Relaxed structures: Ge7C

The amount of Ga in Ge7C was varied, by putting it in place of one Ge atom (site 5 of 7) in cells of 32 and 8 atoms. In each cell the atoms and the lattice relaxed.

Ga substituting for Ge (site 5 of 7) in Ge7C (P3m1), 3.57% Ga, relaxed in PBEsol (GPAW):
{"group": "P3m1", "cell": {"a": 7.636, "c": 12.738}, "sites": [["C", "1c", "2/3", "1/3", 0.1596], ["C", "3d", 0.1673, 0.3345, 0.1588], ["Ga", "1a", 0, 0, 0.6636], ["Ge", "1a", 0, 0, 0.8527], ["Ge", "1b", "1/3", "2/3", 0.1144], ["Ge", "1b", "1/3", "2/3", 0.3949], ["Ge", "1b", "1/3", "2/3", 0.5864], ["Ge", "1b", "1/3", "2/3", 0.9208], ["Ge", "1c", "2/3", "1/3", 0.3171], ["Ge", "3d", 0.167, 0.334, 0.3173], ["Ge", "3d", 0.3266, 0.1633, 0.5833], ["Ge", "3d", 0.3336, 0.1668, 0.9234], ["Ge", "3d", 0.334, 0.167, 0.3937], ["Ge", "3d", 0.3357, 0.1678, 0.1155], ["Ge", "3d", 0.5006, 0.0011, 0.8491], ["Ge", "3d", 0.5023, 0.0046, 0.6557]]}

Ga substituting for Ge (site 5 of 7) in Ge7C (P3m1), 14.3% Ga, relaxed in PBEsol (GPAW):
8
Lattice="1.8808 -3.2576 0 -3.7615 0 0 0 0 -13.0253" pbc="T T T"
Ge -1.881 -1.086 -12.076
Ge 0 -2.172 -11.076
Ga 0 -2.172 -8.632
Ge -1.881 -1.086 -7.526
Ge -1.881 -1.086 -5.121
Ge 0 0 -4.09
C 0 0 -2.081
Ge -1.881 -1.086 -1.499
